Relaxed structures: FeCoNi2

In FeCoNi2, every Fe atom was replaced by Mn or Ru. Each began in the structure of FeCoNi2, and the atoms and the lattice relaxed within its symmetry.

RuCoNi2 (C2/m), held on the lattice of FeCoNi2, relaxed in LDA (VASP):
{"group": "C2/m", "cell": {"a": 8.124, "b": 2.426, "c": 4.197, "beta": 100.01}, "sites": [["Co", "2d", 0, 0.5, 0.5], ["Ni", "4i", 0.2476, 0, 0.7457], ["Ru", "2a", 0, 0, 0]]}
